Crystal record: Pt2Al (Cmc21)

This crystal was modelled from Au2Al (Cmc21) by replacing Au by Ni, then replacing Ni by Pt.

Structure relaxed by r2SCAN in a DFT program. Relaxed separately: the hybrid HSE06, PBEsol and the machine-learned potential MACE-MPA-0.

Computing times, on virtual CPUs of a shared AMD EPYC server
Method | k-points | One run
r2SCAN | 14×14×5 | 2.1 min on 1 CPU
PBEsol | 14×14×5 | 91 s on 1 CPU
r2SCAN+rVV10 | 14×14×5 | 2.3 min on 2 CPUs
HSE06 | 11×11×4 | 77 s on 6 CPUs
MACE-MPA-0 | n/a | under 1 s on 1 CPU
One run is the wall time to compute the 6-atom cell from scratch, at fixed geometry with those k-points, plus any analysis of its bands, orbitals and charges, which differs between methods.

HSE06 tends to make a metal's bands too wide and its moments too large, so a GGA is often nearer to measurement. The density of states is a broadened average over interpolated bands, and can be 20% or more from the value at the Fermi level itself.

The crystal is orthorhombic (Cmc21). Its primitive cell in POSCAR format:
Pt2Al
1.0
1.4038 -4.6813 0
1.4038 4.6813 0
0 0 6.9273
Al Pt
2 4
Direct
0.6258 0.3742 0.8102
0.3742 0.6258 0.3102
0.94 0.06 0.998
0.06 0.94 0.498
0.6705 0.3295 0.1788
0.3295 0.6705 0.6788

Property | r2SCAN | HSE06 | PBEsol | MACE-MPA-0
Formation energy (eV/atom) | −0.722 | −0.825 | −0.668 | −0.693
Volume per atom (Å³) | 15.17 | 15.10 | 14.98 | 15.42
Bulk modulus (GPa) | n/a | 202 | 211 | 179
Density of states at E_F (states/eV per atom) | 0.46 | 0.37 | 0.49 | n/a
Shear modulus (GPa) | n/a | n/a | 47 | 33
Debye temperature from elasticity (K) | n/a | n/a | 237 | 202
Highest phonon at Γ (cm⁻¹) | 359 | 359 | 356 | 333

It has no band gap in r2SCAN. It has none in HSE06 either.

A sample of this composition has been made, with a cell that fits Pmma (quoted by Antonyshyn et al., 2023).

At 0 K, r2SCAN finds no imaginary vibration at the zone centre, though MACE-MPA-0 finds it unstable, with imaginary vibration in a supercell of 48 atoms (down to 30i cm⁻¹).